Relaxed structures: Na2HgO2

The outermost plane of Hg on both faces of a (110) film of Na2HgO2 was replaced by Ca, Cu or Pb. The film has 15 atoms in its cell. They relaxed, at the in-plane lattice that an earlier step gave it.

A (110) film of Na2HgO2, about 7 Å thick, relaxed in PBE (Quantum ESPRESSO):
15
Lattice="4.904 0 0 -2.452 6.7526 0 0 0 17.9039" pbc="T T F"
Hg 2.452 0 6.407
O 2.452 1.992 6.477
Na 0 2.431 6.547
Na 2.452 4.322 6.547
O 0 4.761 6.477
Hg 0 0 8.952
O 0 2.003 8.952
Na 2.452 2.33 8.952
Na 0 4.422 8.952
O 2.452 4.75 8.952
O 2.452 1.992 11.427
Na 0 2.431 11.357
Na 2.452 4.322 11.357
O 0 4.761 11.427
Hg 2.452 0 11.497

A (110) film of Na2HgO2, about 7 Å thick, with Ca for the outermost Hg, relaxed in PBE (Quantum ESPRESSO):
15
Lattice="4.904 0 0 -2.452 6.7526 0 0 0 18.1007" pbc="T T F"
Ca 2.452 0 5.777
O 2.452 1.918 6.558
O 0 4.835 6.558
Na 0 2.543 6.78
Na 2.452 4.209 6.78
Hg 0 0 9.05
O 0 1.998 9.05
Na 2.452 2.199 9.05
Na 0 4.554 9.05
O 2.452 4.755 9.05
Na 0 2.543 11.321
Na 2.452 4.209 11.321
O 2.452 1.918 11.543
O 0 4.835 11.543
Ca 2.452 0 12.324

A (110) film of Na2HgO2, about 7 Å thick, with Cu for the outermost Hg, spin-polarized, relaxed in PBE (Quantum ESPRESSO):
15
Lattice="4.904 0 0 -2.452 6.7526 0 0 0 18.1007" pbc="T T F"
Cu 2.452 0 6.614
O 2.452 1.77 6.634
O 0 4.982 6.634
Na 0 2.301 6.689
Na 2.452 4.451 6.689
Hg 0 0 9.05
O 0 2.021 9.05
Na 2.452 2.262 9.05
Na 0 4.491 9.05
O 2.452 4.732 9.05
Na 0 2.301 11.411
Na 2.452 4.451 11.411
Cu 2.452 0 11.486
O 2.452 1.77 11.467
O 0 4.982 11.467

A (110) film of Na2HgO2, about 7 Å thick, with Pb for the outermost Hg, relaxed in PBE (Quantum ESPRESSO):
15
Lattice="4.904 0 0 -2.452 6.7526 0 0 0 18.1007" pbc="T T F"
Pb 2.452 0 5.418
O 2.452 1.774 6.617
O 0 4.979 6.617
Na 0 2.466 6.768
Na 2.452 4.287 6.768
Hg 0 0 9.05
O 0 2.01 9.05
Na 2.452 2.123 9.05
Na 0 4.629 9.05
O 2.452 4.743 9.05
Na 0 2.466 11.333
Na 2.452 4.287 11.333
O 2.452 1.774 11.484
O 0 4.979 11.484
Pb 2.452 0 12.683
